Trigonal BaSrIrCd from first principles

This crystal was derived from BaSrIrZn (R3m) by replacing Zn by Cd.

Method
The geometry is from r2SCAN (VASP, 520 eV cutoff) under symmetry constraints. Values from PBEsol (GPAW), the machine-learned potential PET-OMAD-S and SOGGA11 (VASP) follow a separate relaxation.

Computing times, on virtual CPUs of a shared Intel Xeon server
Method | k-points | One run
r2SCAN (VASP) | 10×10×10 | not given
PBEsol (GPAW) | 10×10×10 | 3.4 min on 8 CPUs
SOGGA11 (VASP) | 10×10×10 | not given
PET-OMAD-S | n/a | under 1 s on 1 CPU
One run is the wall time to compute the 4-atom cell from scratch, at fixed geometry with those k-points, plus any analysis of its bands, orbitals and charges, which differs between methods.

In a related crystal, the mean Fermi velocity still moved on a denser k-mesh. The Fermi velocity is from interpolated bands, which at times puts it 10 to 20% too low. SOGGA11 is a GGA of the Minnesota family, which keeps the gradient expansion to second order and was otherwise fitted to molecules. The density of states is a broadened average over interpolated bands, and can be 20% or more from the value at the Fermi level itself.

Properties
Property | Method and value
Formation energy (eV/atom) | r2SCAN gives −0.209, PBEsol gives −0.106, PET-OMAD-S gives −0.121, SOGGA11 gives −0.177
Volume per atom (Å³) | r2SCAN gives 38.34, PBEsol gives 36.23, PET-OMAD-S gives 36.20, SOGGA11 gives 43.86
Bulk modulus (GPa) | PET-OMAD-S gives 28
Density of states at E_F (states/eV per atom) | r2SCAN gives 0.80, PBEsol gives 0.81, SOGGA11 gives 0.78
Mean Fermi velocity (10⁵ m/s) | r2SCAN gives 3.4, PBEsol gives 3.3, SOGGA11 gives 3.6

It has no band gap in r2SCAN.

Stability
At 0 K, PET-OMAD-S finds no imaginary vibration in a supercell of 32 atoms.

Structure
Trigonal, R3m (No. 160, hexagonal axes), with a = 4.666 Å, c = 24.400 Å
Cd 3a (0, 0, 0.5794)
Sr 3a (0, 0, 0.8361)
Ba 3a (0, 0, 0.9996)
Ir 3a (0, 0, 0.2484)